Relaxed structures: IrPdGe

Biaxial strain was applied to IrPdGe in the (100) plane. Positive strain is tensile. Indices refer to the conventional cell of the ordered crystal (P4/nmm). The atoms and the rest of the lattice relaxed, so that the only stress is the imposed one.

IrPdGe (P4/nmm), -1% biaxial strain in the (100) plane, relaxed in r2SCAN (VASP):
{"group": "Pmmn", "origin": 2, "cell": {"a": 3.856, "b": 3.94, "c": 6.185}, "sites": [["Ge", "2b", 0.25, 0.75, 0.2438], ["Ir", "2a", 0.25, 0.25, 0.002], ["Pd", "2b", 0.25, 0.75, 0.6274]]}

IrPdGe (P4/nmm), -1% biaxial strain in the (100) plane, relaxed in PBEsol (VASP):
{"group": "Pmmn", "origin": 2, "cell": {"a": 3.801, "b": 3.889, "c": 6.208}, "sites": [["Ge", "2b", 0.25, 0.75, 0.2505], ["Ir", "2a", 0.25, 0.25, 0.0017], ["Pd", "2b", 0.25, 0.75, 0.6332]]}

IrPdGe (P4/nmm), +1% biaxial strain in the (100) plane, relaxed in r2SCAN (VASP):
{"group": "Pmmn", "origin": 2, "cell": {"a": 3.849, "b": 3.934, "c": 6.31}, "sites": [["Ge", "2b", 0.25, 0.75, 0.2423], ["Ir", "2a", 0.25, 0.25, 0.0022], ["Pd", "2b", 0.25, 0.75, 0.622]]}

IrPdGe (P4/nmm), +1% biaxial strain in the (100) plane, relaxed in PBEsol (VASP):
{"group": "Pmmn", "origin": 2, "cell": {"a": 3.791, "b": 3.878, "c": 6.334}, "sites": [["Ge", "2b", 0.25, 0.75, 0.2499], ["Ir", "2a", 0.25, 0.25, 0.0018], ["Pd", "2b", 0.25, 0.75, 0.6285]]}

IrPdGe (P4/nmm), +2% biaxial strain in the (100) plane, relaxed in r2SCAN (VASP):
{"group": "Pmmn", "origin": 2, "cell": {"a": 3.801, "b": 3.973, "c": 6.373}, "sites": [["Ge", "2b", 0.25, 0.75, 0.2417], ["Ir", "2a", 0.25, 0.25, 0.0048], ["Pd", "2b", 0.25, 0.75, 0.6189]]}

IrPdGe (P4/nmm), +2% biaxial strain in the (100) plane, relaxed in PBEsol (VASP):
{"group": "Pmmn", "origin": 2, "cell": {"a": 3.742, "b": 3.916, "c": 6.396}, "sites": [["Ge", "2b", 0.25, 0.75, 0.2493], ["Ir", "2a", 0.25, 0.25, 0.0043], ["Pd", "2b", 0.25, 0.75, 0.6257]]}

IrPdGe (P4/nmm), +2% biaxial strain in the (100) plane, other dimensions held, relaxed in r2SCAN (VASP):
{"group": "Pmmn", "origin": 2, "cell": {"a": 3.895, "b": 3.973, "c": 6.373}, "sites": [["Ge", "2b", 0.25, 0.75, 0.2384], ["Ir", "2a", 0.25, 0.25, 0.0022], ["Pd", "2b", 0.25, 0.75, 0.6174]]}

IrPdGe (P4/nmm), +2% biaxial strain in the (100) plane, other dimensions held, relaxed in PBEsol (VASP):
{"group": "Pmmn", "origin": 2, "cell": {"a": 3.839, "b": 3.916, "c": 6.396}, "sites": [["Ge", "2b", 0.25, 0.75, 0.2464], ["Ir", "2a", 0.25, 0.25, 0.0017], ["Pd", "2b", 0.25, 0.75, 0.6254]]}
